Relaxed structures: Mg2Si

In Mg2Si, every Mg atom was replaced by Ca, Sr or Pb. Each began in the structure of Mg2Si, and the atoms and the lattice relaxed within its symmetry.

Mg2Si (Fm-3m), relaxed in RPBE (SIESTA):
{"group": "Fm-3m", "cell": {"a": 6.437}, "sites": [["Mg", "8c", 0.25, 0.25, 0.25], ["Si", "4a", 0, 0, 0]]}

Ca2Si (Fm-3m), relaxed in RPBE (SIESTA):
{"group": "Fm-3m", "cell": {"a": 7.236}, "sites": [["Ca", "8c", 0.25, 0.25, 0.25], ["Si", "4a", 0, 0, 0]]}

Sr2Si (Fm-3m), relaxed in PBE (GPAW):
{"group": "Fm-3m", "cell": {"a": 7.643}, "sites": [["Si", "4a", 0, 0, 0], ["Sr", "8c", 0.25, 0.25, 0.25]]}

Sr2Si (Fm-3m), relaxed in RPBE (SIESTA):
{"group": "Fm-3m", "cell": {"a": 7.728}, "sites": [["Si", "4a", 0, 0, 0], ["Sr", "8c", 0.25, 0.25, 0.25]]}

Pb2Si (Fm-3m), relaxed in PBE (GPAW):
{"group": "Fm-3m", "cell": {"a": 7.105}, "sites": [["Pb", "8c", 0.25, 0.25, 0.25], ["Si", "4a", 0, 0, 0]]}

Pb2Si (Fm-3m), relaxed in RPBE (SIESTA):
{"group": "Fm-3m", "cell": {"a": 7.229}, "sites": [["Pb", "8c", 0.25, 0.25, 0.25], ["Si", "4a", 0, 0, 0]]}
